Relaxed structures: BiSbSeTe2

The amount of As in BiSbSeTe2 was varied, by putting it in place of one Te atom (site 4 of 4) in cells of 20 and 10 atoms. In each cell the atoms and the lattice relaxed.

BiSbSeTe2 (Pm), relaxed in r2SCAN+D3(BJ) (VASP):
{"group": "Pm", "cell": {"a": 7.366, "b": 4.259, "c": 10.486, "beta": 102.66}, "sites": [["Bi", "1a", 0.618, 0, 0.8143], ["Bi", "1b", 0.8931, 0.5, 0.1783], ["Sb", "1a", 0.4096, 0, 0.2072], ["Sb", "1b", 0.0942, 0.5, 0.8095], ["Se", "1a", 0.7671, 0, 0.3324], ["Se", "1a", 0.9963, 0, 0.0027], ["Te", "1a", 0.2099, 0, 0.6493], ["Te", "1b", 0.2916, 0.5, 0.3689], ["Te", "1b", 0.4933, 0.5, 0.0031], ["Te", "1b", 0.7269, 0.5, 0.6343]]}

BiSbSeTe2 (Pm), relaxed in rev-vdW-DF2 (VASP):
{"group": "Pm", "cell": {"a": 7.406, "b": 4.288, "c": 10.337, "beta": 103.0}, "sites": [["Bi", "1a", 0.6159, 0, 0.8075], ["Bi", "1b", 0.8954, 0.5, 0.1851], ["Sb", "1a", 0.4062, 0, 0.2064], ["Sb", "1b", 0.0944, 0.5, 0.8103], ["Se", "1a", 0.0006, 0, 0.0044], ["Se", "1a", 0.7699, 0, 0.3405], ["Te", "1a", 0.2067, 0, 0.6424], ["Te", "1b", 0.2928, 0.5, 0.3761], ["Te", "1b", 0.4935, 0.5, 0.0022], ["Te", "1b", 0.7245, 0.5, 0.6251]]}

BiSbSeTe2 (Pm), relaxed in optB88-vdW (CP2K):
{"group": "Pm", "cell": {"a": 7.55, "b": 4.369, "c": 10.505, "beta": 103.1}, "sites": [["Bi", "1a", 0.6172, 0, 0.813], ["Bi", "1b", 0.8921, 0.5, 0.1806], ["Sb", "1a", 0.4114, 0, 0.2115], ["Sb", "1b", 0.0919, 0.5, 0.8027], ["Se", "1a", 0.7725, 0, 0.3409], ["Se", "1a", 0.9966, 0, 0.0048], ["Te", "1a", 0.2087, 0, 0.6408], ["Te", "1b", 0.2925, 0.5, 0.3744], ["Te", "1b", 0.4941, 0.5, 0.0031], ["Te", "1b", 0.7229, 0.5, 0.6282]]}

As substituting for Te (site 4 of 4) in BiSbSeTe2 (Pm), 12.5% As, relaxed in r2SCAN+D3(BJ) (VASP):
20
Lattice="-7.2993 4.2112 0.0199 7.2993 4.2112 -0.0199 2.4558 -4.2112 -10.0126" pbc="T T T"
Se 2.458 -4.183 -9.967
As 6.039 -2.106 -9.955
Se 2.458 -0.028 -9.967
Te 6.04 2.106 -10.007
Bi 1.176 2.106 -8.21
Bi 1.256 -2.106 -8.13
Sb 4.972 -0.102 -8.099
Sb -2.327 0.102 -8.079
Se -0.049 0.028 -6.622
Se -0.049 4.183 -6.622
Te 3.727 2.106 -6.397
Te -3.529 2.106 -6.246
Te 6.118 2.106 -3.787
Te 2.346 0.045 -3.577
Te -1.122 2.106 -3.551
Te 2.346 4.166 -3.577
Sb 1.152 6.317 -2.011
Bi 4.905 4.137 -1.841
Bi -2.394 4.285 -1.821
Sb 1.248 2.106 -1.704

As substituting for Te (site 4 of 4) in BiSbSeTe2 (Pm), 12.5% As, relaxed in rev-vdW-DF2 (VASP):
20
Lattice="-7.3477 4.2414 0.0043 7.3477 4.2414 -0.0043 2.451 -4.2414 -9.8925" pbc="T T T"
Te 6.064 2.121 -9.881
As 6.057 -2.121 -9.832
Se -4.885 0.014 -9.838
Se 2.462 -0.014 -9.842
Bi 1.158 2.121 -8.079
Bi 1.242 -2.121 -7.98
Sb 4.971 -0.1 -7.978
Sb -2.376 0.1 -7.974
Se -0.065 0.022 -6.46
Se -0.065 4.219 -6.46
Te 3.722 2.121 -6.244
Te -3.59 2.121 -6.106
Te 6.168 2.121 -3.807
Te 2.363 0.044 -3.606
Te -1.123 2.121 -3.601
Te 2.363 4.198 -3.606
Sb 1.157 6.362 -1.979
Bi 4.94 4.164 -1.862
Bi -2.408 4.318 -1.858
Sb 1.257 2.121 -1.716

As substituting for Te (site 4 of 4) in BiSbSeTe2 (Pm), 12.5% As, relaxed in optB88-vdW (CP2K):
20
Lattice="-7.4883 4.3294 0.011 7.4883 4.3294 -0.011 2.5071 -4.3294 -10.0377" pbc="T T T"
As 6.179 -2.165 -9.974
Se 2.495 -0.02 -9.975
Te 6.186 2.165 -10.027
Se 2.495 4.35 -9.975
Bi 1.199 2.165 -8.203
Bi 1.27 -2.165 -8.137
Sb 5.092 -0.105 -8.079
Sb -2.396 0.105 -8.068
Se -0.044 0.026 -6.566
Se -0.044 4.303 -6.566
Te 3.794 2.165 -6.346
Te -3.651 2.165 -6.225
Te 6.269 2.165 -3.836
Te 2.421 0.042 -3.654
Te 2.421 4.287 -3.654
Te -1.173 2.165 -3.633
Sb 1.188 6.494 -2.053
Bi 5.035 4.263 -1.868
Bi -2.453 4.396 -1.857
Sb 1.29 2.165 -1.768

As substituting for Te (site 4 of 4) in BiSbSeTe2 (Pm), 25% As, relaxed in r2SCAN+D3(BJ) (VASP):
10
Lattice="0 -4.171 0 -7.3008 0 0.1118 2.575 0 -9.7687" pbc="T T T"
As -1.169 -2.085 -9.66
Se -4.715 0 -9.61
Bi 1.309 -2.085 -7.935
Sb -2.18 0 -7.944
Se 0.049 0 -6.402
Te -3.441 -2.085 -6.066
Te -1.162 -2.085 -3.552
Te -4.958 0 -3.453
Sb -6.012 -2.085 -1.656
Bi -2.426 0 -1.72

As substituting for Te (site 4 of 4) in BiSbSeTe2 (Pm), 25% As, relaxed in rev-vdW-DF2 (VASP):
10
Lattice="0 -4.2076 0 -7.3507 0 0.0899 2.5644 0 -9.6893" pbc="T T T"
As -1.202 -2.104 -9.603
Se -4.772 0 -9.548
Sb -2.23 0 -7.868
Bi 1.281 -2.104 -7.843
Se 0.026 0 -6.281
Te -3.507 -2.104 -5.968
Te -1.165 -2.104 -3.593
Te -4.982 0 -3.51
Sb -6.052 -2.104 -1.683
Bi -2.44 0 -1.745

As substituting for Te (site 4 of 4) in BiSbSeTe2 (Pm), 25% As, relaxed in optB88-vdW (CP2K):
10
Lattice="0 -4.2979 0 -7.5006 0 0.0922 2.6185 0 -9.817" pbc="T T T"
Se 2.598 0 -9.752
As -1.234 -2.149 -9.725
Bi 1.327 -2.149 -7.954
Sb -2.258 0 -7.965
Se 0.032 0 -6.381
Te -3.59 -2.149 -6.059
Te -1.214 -2.149 -3.623
Te -5.075 0 -3.542
Bi -2.477 0 -1.767
Sb -6.151 -2.149 -1.718
